Relaxed structures: Sn5SSe4

Biaxial strain was applied to Sn5SSe4 in the (0001) plane. Positive strain is tensile. Indices refer to the conventional cell of the ordered crystal (R-3m). On the cubic axes of the simpler crystal in which S and Se aren't told apart, (0001) is of the type {111}. The atoms and the rest of the lattice relaxed, so that the only stress is the imposed one.

Sn5SSe4 (R-3m), -1% biaxial strain in the (0001) plane, relaxed in PBEsol (VASP):
{"group": "R-3m", "cell": {"a": 4.136, "c": 51.675}, "sites": [["S", "3b", 0, 0, 0.5], ["Se", "6c", 0, 0, 0.1017], ["Se", "6c", 0, 0, 0.2995], ["Sn", "3a", 0, 0, 0], ["Sn", "6c", 0, 0, 0.1978], ["Sn", "6c", 0, 0, 0.4011]]}

Sn5SSe4 (R-3m), -0.5% biaxial strain in the (0001) plane, relaxed in PBEsol (VASP):
{"group": "R-3m", "cell": {"a": 4.157, "c": 51.396}, "sites": [["S", "3b", 0, 0, 0.5], ["Se", "6c", 0, 0, 0.1017], ["Se", "6c", 0, 0, 0.2995], ["Sn", "3a", 0, 0, 0], ["Sn", "6c", 0, 0, 0.1978], ["Sn", "6c", 0, 0, 0.4011]]}

Sn5SSe4 (R-3m), +0.5% biaxial strain in the (0001) plane, relaxed in PBEsol (VASP):
{"group": "R-3m", "cell": {"a": 4.199, "c": 50.836}, "sites": [["S", "3b", 0, 0, 0.5], ["Se", "6c", 0, 0, 0.1017], ["Se", "6c", 0, 0, 0.2995], ["Sn", "3a", 0, 0, 0], ["Sn", "6c", 0, 0, 0.1977], ["Sn", "6c", 0, 0, 0.4011]]}

Sn5SSe4 (R-3m), +1% biaxial strain in the (0001) plane, relaxed in PBEsol (VASP):
{"group": "R-3m", "cell": {"a": 4.22, "c": 50.556}, "sites": [["S", "3b", 0, 0, 0.5], ["Se", "6c", 0, 0, 0.1017], ["Se", "6c", 0, 0, 0.2994], ["Sn", "3a", 0, 0, 0], ["Sn", "6c", 0, 0, 0.1977], ["Sn", "6c", 0, 0, 0.4011]]}

Sn5SSe4 (R-3m), +1% biaxial strain in the (0001) plane, other dimensions held, relaxed in PBEsol (VASP):
{"group": "R-3m", "cell": {"a": 4.22, "c": 51.121}, "sites": [["S", "3b", 0, 0, 0.5], ["Se", "6c", 0, 0, 0.1017], ["Se", "6c", 0, 0, 0.2995], ["Sn", "3a", 0, 0, 0], ["Sn", "6c", 0, 0, 0.1978], ["Sn", "6c", 0, 0, 0.4011]]}
